Cd6S3TeSe2 (P31m)

Cd6S3TeSe2 was built from Cd2SSe (P3m1; itself made from CdSe by substitution) by replacing 33.3% of the Se by Te in an ordered pattern.

Method
The geometry is from PBE (our DFT code, 420 eV cutoff) under symmetry constraints. Single-point runs followed with the hybrid HSE03 (our DFT code). Values from the machine-learned potential PET-OMat-S+D3(BJ) follow a separate relaxation.

Computing times, on virtual CPUs of a shared Intel Xeon (Granite Rapids) server
Method | k-points | One run
PBE (our DFT code) | 4×4×4 | 2.2 min on 1 CPU
r2SCAN (VASP) | 4×4×4 | not given
HSE03 (our DFT code) | 2×2×2 | 2.8 min on 2 CPUs
PET-OMat-S+D3(BJ) | n/a | under 1 s on 1 CPU
One run is the wall time to compute the 12-atom cell from scratch, at fixed geometry with those k-points, plus any analysis of its bands, orbitals and charges, which differs between methods.

Spin-orbit coupling is left out of the properties listed below, though the crystal holds Te. The formation energy's elemental references include the S8 molecule.

Structure
data_Cd6S3TeSe2
_symmetry_space_group_name_H-M 'P31m'
_symmetry_Int_Tables_number 157
_cell_length_a 7.506
_cell_length_b 7.506
_cell_length_c 7.087
_cell_angle_alpha 90
_cell_angle_beta 90
_cell_angle_gamma 120
loop_
_atom_site_label
_atom_site_fract_x
_atom_site_fract_y
_atom_site_fract_z
S1 0 0.662 0.3784
Te1 0 0 0.872
Se1 0.3333 0.6667 0.8725
Cd1 0 0 0.4704
Cd2 0.3333 0.6667 0.492
Cd3 0 0.6512 0.0162

Properties
Band gap (eV): PBE gives 0.51, HSE03 gives 1.24
Formation energy (eV/atom): PBE gives −0.595, PET-OMat-S+D3(BJ) gives −0.567
Volume per atom (Å³): PBE gives 28.82, PET-OMat-S+D3(BJ) gives 27.83
Bulk modulus (GPa): PBE gives 46, PET-OMat-S+D3(BJ) gives 52
Harmonic-mean electron mass (m_e): PBE gives 0.080
Harmonic-mean hole mass (m_e): PBE gives 0.21

In PBE the gap is direct in this ordered cell; the valence edge is mainly Se p and Te p.

Stability
At 0 K, PBE finds no imaginary vibration at the zone centre.